Relaxed structures: SnGeSe2

In SnGeSe2, every Se atom was replaced by O, S or Te. Each began in the structure of SnGeSe2, and the atoms and the lattice relaxed within its symmetry.

SnGeS2 (Pmn21), held on the lattice of SnGeSe2, relaxed in rev-vdW-DF2 (VASP):
{"group": "Pmn2_1", "cell": {"a": 4.036, "b": 11.327, "c": 4.452}, "sites": [["Ge", "2a", 0, 0.614, 0.1393], ["S", "2a", 0, 0.4077, 0.9888], ["S", "2a", 0, 0.8999, 0.4876], ["Sn", "2a", 0, 0.1301, 0.3842]]}
